Relaxed structures: In2GaAl3N6

The amount of Se in In2GaAl3N6 was varied, by putting it in place of one N atom (site 6 of 6) in cells of 48 and 12 atoms. In each cell the atoms and the lattice relaxed.

Se substituting for N (site 6 of 6) in In2GaAl3N6 (P3m1), 4.17% Se, relaxed in LDA (VASP):
{"group": "P3m1", "cell": {"a": 6.082, "c": 15.168}, "sites": [["Al", "1a", 0, 0, 0.1703], ["Al", "1a", 0, 0, 0.6669], ["Al", "1c", "2/3", "1/3", 0.8256], ["Al", "3d", 0.0083, 0.5041, 0.1721], ["Al", "3d", 0.1827, 0.3654, 0.8126], ["Al", "3d", 0.5049, 0.0097, 0.6622], ["Ga", "1b", "1/3", "2/3", 0.5102], ["Ga", "3d", 0.3313, 0.1657, 0.5087], ["In", "1b", "1/3", "2/3", 0.9889], ["In", "1c", "2/3", "1/3", 0.3377], ["In", "3d", 0.1663, 0.3325, 0.3391], ["In", "3d", 0.3507, 0.1753, 0.008], ["N", "1a", 0, 0, 0.4332], ["N", "1b", "1/3", "2/3", 0.2438], ["N", "1b", "1/3", "2/3", 0.7391], ["N", "1c", "2/3", "1/3", 0.1022], ["N", "1c", "2/3", "1/3", 0.5898], ["N", "3d", 0.0041, 0.5021, 0.8917], ["N", "3d", 0.1669, 0.3337, 0.5913], ["N", "3d", 0.1692, 0.3385, 0.0966], ["N", "3d", 0.3321, 0.166, 0.2419], ["N", "3d", 0.3352, 0.1676, 0.7408], ["N", "3d", 0.5, 0.0001, 0.4327], ["Se", "1a", 0, 0, 0.899]]}

Se substituting for N (site 6 of 6) in In2GaAl3N6 (P3m1), 16.7% Se, spin-polarized, relaxed in LDA (VASP):
12
Lattice="3.0199 0 0 -1.5099 2.6153 0 0 0 17.9787" pbc="T T T"
In 0 0 1.156
N 1.51 0.872 2.793
Al 0 1.744 3.742
N 0 0 4.98
In 1.51 0.872 6.307
N 0 1.744 7.874
Ga 0 0 8.906
N 1.51 0.872 10.288
Al 0 1.744 11.263
N 0 0 12.574
Al 1.51 0.872 13.58
Se 0 1.744 15.42
